Relaxed structures: FePdNi4

In FePdNi4, every Pd atom was replaced by Co or Pt. Each began in the structure of FePdNi4, and the atoms and the lattice relaxed within its symmetry.

FePdNi4 (C2/m), spin-polarized, relaxed in PBEsol (VASP):
{"group": "C2/m", "cell": {"a": 7.965, "b": 3.534, "c": 5.079, "beta": 108.72}, "sites": [["Fe", "2a", 0, 0, 0], ["Ni", "4i", 0.1641, 0.5, 0.3217], ["Ni", "4i", 0.1717, 0.5, 0.8415], ["Pd", "2c", 0, 0, 0.5]]}

FeCoNi4 (C2/m), held on the lattice of FePdNi4, spin-polarized, relaxed in PBEsol (VASP):
{"group": "C2/m", "cell": {"a": 7.965, "b": 3.534, "c": 5.079, "beta": 108.72}, "sites": [["Co", "2c", 0, 0, 0.5], ["Fe", "2a", 0, 0, 0], ["Ni", "4i", 0.1655, 0.5, 0.8307], ["Ni", "4i", 0.1669, 0.5, 0.3349]]}
